Relaxed structures: WIrO4

In WIrO4, one W atom in 4 was replaced by V or Cr. All runs used one cell of 24 atoms, in which the atoms and the lattice relaxed.

Cr substituting for W in WIrO4 (Cmmm), 1 in 4, spin-polarized, relaxed in PBEsol (VASP):
{"group": "Immm", "cell": {"a": 6.469, "b": 6.574, "c": 12.187}, "sites": [["Cr", "2d", 0, 0.5, 0], ["Ir", "4i", 0, 0, 0.1244], ["Ir", "4i", 0, 0, 0.3763], ["O", "4e", 0.2027, 0, 0], ["O", "4f", 0.2029, 0, 0.5], ["O", "8l", 0, 0.3027, 0.3745], ["O", "8l", 0, 0.3069, 0.1274], ["O", "8m", 0.2004, 0, 0.2493], ["W", "2b", 0, 0.5, 0.5], ["W", "4j", 0, 0.5, 0.2474]]}
